Relaxed structures: Zr2S3Se

Sheets with different numbers of layers were taken from layered Zr2S3Se, stacked as in the bulk. Each sheet stands free in vacuum, and its atoms and in-plane lattice relaxed.

A sheet of Zr2S3Se (C2/m), 1 layer, relaxed in HSE06+D3 (VASP):
12
Lattice="3.6961 0 0 0 12.7849 0 0 0 16.188" pbc="T T F"
Se 0 5.239 6.441
S 1.848 1.998 6.688
S 1.848 8.462 6.655
S 0 11.634 6.714
Zr 0 0.984 8.112
Zr 1.848 4.162 8.076
Zr 0 7.384 8.067
Zr 1.848 10.547 8.121
S 0 3.148 9.5
S 1.848 6.297 9.474
S 0 9.469 9.533
Se 1.848 12.691 9.747

A sheet of Zr2S3Se (C2/m), 1 layer, relaxed in rVV10 (our DFT code):
12
Lattice="3.7443 0 0 0 12.9182 0 0 0 16.188" pbc="T T F"
Se 0 5.293 6.418
S 1.872 8.546 6.637
S 1.872 2.023 6.669
S 0 11.752 6.695
Zr 0 0.992 8.095
Zr 1.872 4.207 8.093
Zr 0 7.461 8.066
Zr 1.872 10.656 8.122
S 0 3.176 9.519
S 1.872 6.365 9.493
S 0 9.571 9.551
Se 1.872 12.824 9.77

A sheet of Zr2S3Se (C2/m), 1 layer, relaxed in r2SCAN+D3(BJ) (our DFT code):
12
Lattice="3.7152 0 0 0 12.8243 0 0 0 16.188" pbc="T T F"
Se 0 5.255 6.443
S 1.858 2.004 6.687
S 1.858 8.488 6.653
S 0 11.668 6.715
Zr 0 0.987 8.109
Zr 1.858 4.175 8.079
Zr 0 7.406 8.064
Zr 1.858 10.579 8.124
S 0 3.157 9.501
S 1.858 6.318 9.473
S 0 9.498 9.535
Se 1.858 12.731 9.745

A sheet of Zr2S3Se (C2/m), 1 layer, relaxed in r2SCAN+rVV10 (our DFT code):
12
Lattice="3.7143 0 0 0 12.8212 0 0 0 16.188" pbc="T T F"
Se 0 5.253 6.444
S 1.857 2.005 6.686
S 1.857 8.485 6.653
S 0 11.665 6.714
Zr 0 0.986 8.107
Zr 1.857 4.174 8.081
Zr 0 7.405 8.065
Zr 1.857 10.577 8.123
S 0 3.155 9.502
S 1.857 6.316 9.474
S 0 9.496 9.535
Se 1.857 12.728 9.744

A sheet of Zr2S3Se (C2/m), 2 layers, relaxed in HSE06+D3 (VASP):
24
Lattice="3.6937 0 0 0 12.7771 0 0 0 22.2595" pbc="T T F"
Se 0 5.237 6.355
S 1.847 8.438 6.544
S 1.847 2.022 6.564
S 0 11.63 6.57
Zr 0 0.988 7.972
Zr 1.847 4.162 7.992
Zr 0 7.381 7.975
Zr 1.847 10.543 7.975
S 0 3.129 9.4
S 1.847 6.298 9.387
S 0 9.484 9.403
Se 1.847 12.686 9.597
Se 1.847 10.376 12.663
S 0 0.801 12.856
S 1.847 3.986 12.873
S 0 7.156 12.86
Zr 0 2.904 14.285
Zr 1.847 6.122 14.267
Zr 0 9.297 14.288
Zr 1.847 12.519 14.284
S 1.847 1.847 15.715
S 1.847 8.263 15.695
S 0 11.431 15.69
Se 0 5.048 15.904

A sheet of Zr2S3Se (C2/m), 2 layers, relaxed in rVV10 (our DFT code):
24
Lattice="3.7449 0 0 0 12.92 0 0 0 22.2595" pbc="T T F"
Se 0 5.287 6.452
S 1.872 2.056 6.641
S 1.872 8.507 6.636
S 0 11.749 6.634
Zr 0 0.991 8.037
Zr 1.872 4.203 8.129
Zr 0 7.455 8.095
Zr 1.872 10.651 8.056
S 0 3.14 9.53
S 1.872 6.364 9.531
S 0 9.597 9.516
Se 1.872 12.823 9.7
Se 1.872 10.497 12.559
S 0 0.803 12.744
S 1.872 4.036 12.729
S 0 7.26 12.729
Zr 1.872 6.197 14.13
Zr 0 2.945 14.165
Zr 0 9.409 14.222
Zr 1.872 12.669 14.204
S 1.872 1.893 15.624
S 1.872 8.344 15.619
S 0 11.571 15.626
Se 0 5.113 15.807

A sheet of Zr2S3Se (C2/m), 2 layers, relaxed in r2SCAN+D3(BJ) (our DFT code):
24
Lattice="3.7134 0 0 0 12.8191 0 0 0 22.2595" pbc="T T F"
Se 0 5.244 6.466
S 1.857 8.447 6.644
S 1.857 2.03 6.654
S 0 11.657 6.654
Zr 0 0.982 8.049
Zr 1.857 4.168 8.105
Zr 0 7.395 8.081
Zr 1.857 10.567 8.06
S 0 3.12 9.503
S 1.857 6.311 9.497
S 0 9.513 9.495
Se 1.857 12.721 9.674
Se 1.857 10.417 12.586
S 0 0.805 12.764
S 1.857 4.008 12.762
S 0 7.198 12.757
Zr 0 2.924 14.178
Zr 1.857 6.151 14.154
Zr 0 9.336 14.21
Zr 1.857 12.57 14.199
S 1.857 1.872 15.615
S 1.857 8.288 15.606
S 0 11.481 15.606
Se 0 5.075 15.793

A sheet of Zr2S3Se (C2/m), 2 layers, relaxed in r2SCAN+rVV10 (our DFT code):
24
Lattice="3.7146 0 0 0 12.822 0 0 0 22.2595" pbc="T T F"
Se 0 5.248 6.45
S 1.857 2.032 6.64
S 1.857 8.454 6.628
S 0 11.663 6.641
Zr 0 0.986 8.038
Zr 1.857 10.573 8.048
Zr 1.857 4.172 8.089
Zr 0 7.4 8.064
S 0 3.126 9.49
S 1.857 6.316 9.482
S 0 9.518 9.484
Se 1.857 12.726 9.664
Se 1.857 10.417 12.595
S 0 0.803 12.776
S 1.857 4.005 12.778
S 0 7.195 12.77
Zr 0 2.921 14.196
Zr 1.857 6.149 14.171
Zr 0 9.335 14.222
Zr 1.857 12.57 14.212
S 1.857 1.867 15.632
S 1.857 8.288 15.619
S 0 11.48 15.618
Se 0 5.073 15.809
